Relaxed structures: Mn2PCl

In Mn2PCl, every Cl atom was replaced by F, Br or I. Each began in the structure of Mn2PCl, and the atoms and the lattice relaxed within its symmetry.

Mn2PCl (Cm), spin-polarized, relaxed in PBE (GPAW):
{"group": "Cm", "cell": {"a": 6.818, "b": 3.506, "c": 6.303, "beta": 94.88}, "sites": [["Cl", "2a", 0.2311, 0, 0.5896], ["Mn", "2a", 0.2061, 0, 0.2122], ["Mn", "2a", 0.3046, 0.5, 0.8827], ["P", "2a", 0.0082, 0.5, 0.0656]]}

Mn2PI (Cm), spin-polarized, relaxed in PBE (GPAW) (doubtful):
{"group": "Cm", "cell": {"a": 6.838, "b": 3.797, "c": 6.666, "beta": 93.02}, "sites": [["I", "2a", 0.2009, 0, 0.5931], ["Mn", "2a", 0.2027, 0, 0.1864], ["Mn", "2a", 0.3288, 0.5, 0.9039], ["P", "2a", 0.0176, 0.5, 0.0666]]}

Mn2PBr (Cm), held on the lattice of Mn2PCl, spin-polarized, relaxed in PBE (GPAW):
{"group": "Cm", "cell": {"a": 6.822, "b": 3.531, "c": 6.285, "beta": 94.99}, "sites": [["Br", "2a", 0.2069, 0, 0.591], ["Mn", "2a", 0.2118, 0, 0.1999], ["Mn", "2a", 0.3156, 0.5, 0.8921], ["P", "2a", 0.0156, 0.5, 0.0669]]}
